Orthorhombic SrCa2CrBi3 from first principles

The starting structure is that of Sr3AlSb3 (Cmce), with Al replaced by Cr, the Sr on one of its sites replaced by Ca, and Sb replaced by Bi.

VASP relaxed the atoms and the lattice in PBE, with PBE PAW potentials (Ca_pv, Cr_pv, Sr_sv, Bi), a 520 eV cutoff, Gaussian smearing of 0.1 eV and 4×4×2 k-points along the computed cell's own vectors. The spins are collinear and spin–orbit coupling is left out, so no moment has an orbital part. An atom's moment is the part within a sphere round it, so the atoms' moments needn't add up to the cell's. In a test, such moments on V to Ni lay typically 0.2 to 0.4 μB from measured ordered moments. In a test, a search of spin orders like the one below ended with antiparallel spins for three in four known antiferromagnets, and with parallel ones for seven in eight ferromagnets.

Computing times, on virtual CPUs of a shared Intel Xeon server
Method | k-points | Work | Runs | Total CPU time
PBE (VASP) | 4×4×2 | 1 cell of 28 atoms, relaxed | 5 | 14 h
A total includes any relaxation, mostly from another method's geometry, and further runs for band edges, spin states, other properties or references, whose cells and meshes can differ.

The PBE formation energy is against the pure elements, each relaxed by the same method, and has no fitted corrections. In a test on known compounds, such values lay typically 0.05 eV per atom from measured enthalpies, and over 0.18 in one case of ten. It doesn't show whether the crystal is stable against other compounds.

Net spin moment of the 28-atom cell: PBE gives 12.00 μB
Formation energy: PBE gives −0.474 eV/atom
Volume: PBE gives 34.04 Å³ per atom

In PBE the state given has parallel spins, and no gap or one of under 0.1 eV. Its spins started with sizes of 3 μB on Cr. The crystal was first relaxed from a start with parallel spins, and two other patterns of signs were then tried at that geometry. The first state is the one given. The nearest other had antiparallel spins that cancel, and lay 37 meV per atom of Cr above it. An order that wasn't tried may lie lower. The relaxation kept the symmetry of the atoms and their starting spins. Any distortions of under 0.02 Å were then averaged out.

The crystal is orthorhombic, Cmce (No. 64), with a = 20.356 Å, b = 6.873 Å, c = 13.626 Å. These and the sites are of the conventional cell, and the computed one has 28 atoms.

Element | Site | Position | Spin moment in PBE (μB)
Ca | 16g | 0.3252, 0.2039, 0.1309 | 0.00
Cr | 8d | 0.0850, 0, 0 | 3.27
Sr | 8f | 0, 0.3034, 0.1498 | 0.01
Bi | 8f | 0, 0.2747, 0.3934 | −0.17
Bi | 16g | 0.1657, 0.2119, 0.1212 | −0.18